Trigonal Hf6InGaN from first principles

This crystal was built from Hf6In2N (P-3m1) by replacing 50% of the In by Ga in an ordered pattern.

VASP relaxed the cell in r2SCAN, with PBE PAW potentials (N, Ga_d, In_d, Hf_pv), a 520 eV cutoff, Gaussian smearing of 0.1 eV. A copy was also relaxed with PBEsol (VASP) and the machine-learned potential PET-OMAD-S.

Computing times, on virtual CPUs of a shared Intel Xeon server
Method | k-points | One run
r2SCAN (VASP) | 6×6×7 | not given
PBEsol (VASP) | 6×6×7 | not given
r2SCAN+D3(BJ) (our DFT code) | 6×6×7 | 5.3 min on 1 CPU
mBEEF (VASP) | 6×6×7 | not given
HSE06 (our DFT code) | 6×6×7 | 8.2 min on 8 CPUs
PET-OMAD-S | n/a | under 1 s on 1 CPU
One run is the wall time to compute the 9-atom cell from scratch, at fixed geometry with those k-points, plus any analysis of its bands, orbitals and charges, which differs between methods.

Optical values are for the mean permittivity over polarisations, from direct transitions, broadened by 0.1 eV or more, and lack excitons, local fields and phonons. They have a k-mesh of their own (8×8×10), which can leave them a few per cent off. Free electrons have Gaussian fillings of 0.2 eV here, and an assumed damping of 0.1 eV. In tests on known metals, the reflectance of orange or red light was typically 5 points off, but up to 30 in coloured ones such as copper and gold. In tests on known crystals, the index and extinction at 193 nm were typically 0.1 off, and at times 0.6.

data_Hf6InGaN
_symmetry_space_group_name_H-M 'P3m1'
_symmetry_Int_Tables_number 156
_cell_length_a 6.201
_cell_length_b 6.201
_cell_length_c 5.071
_cell_angle_alpha 90
_cell_angle_beta 90
_cell_angle_gamma 120
loop_
_atom_site_label
_atom_site_fract_x
_atom_site_fract_y
_atom_site_fract_z
N1 0 0 0.001
Ga1 0.3333 0.6667 0.7528
In1 0.6667 0.3333 0.2455
Hf1 0.1688 0.3375 0.2556
Hf2 0.3338 0.1669 0.7446

Property | r2SCAN | PBEsol | PET-OMAD-S
Formation energy (eV/atom) | −0.611 | −0.607 | −0.608
Volume per atom (Å³) | 18.76 | 18.35 | 18.40
Reflectance at 589 nm (%) | 49.2 | 51.9 | n/a
Refractive index at 589 nm | 3.02 | 3.19 | n/a
Extinction coefficient at 193 nm | 2.04 | 2.13 | n/a
Bulk modulus (GPa) | n/a | n/a | 120

It has no band gap in r2SCAN, and the states at the Fermi level are mainly Hf d. It has none in HSE06 either.

At 0 K, PBEsol in our DFT code finds no imaginary vibration at the zone centre. Its r2SCAN energy of mixing from Hf6In2N and Hf6Ga2N in the P-3m1 structure is +10 meV/atom.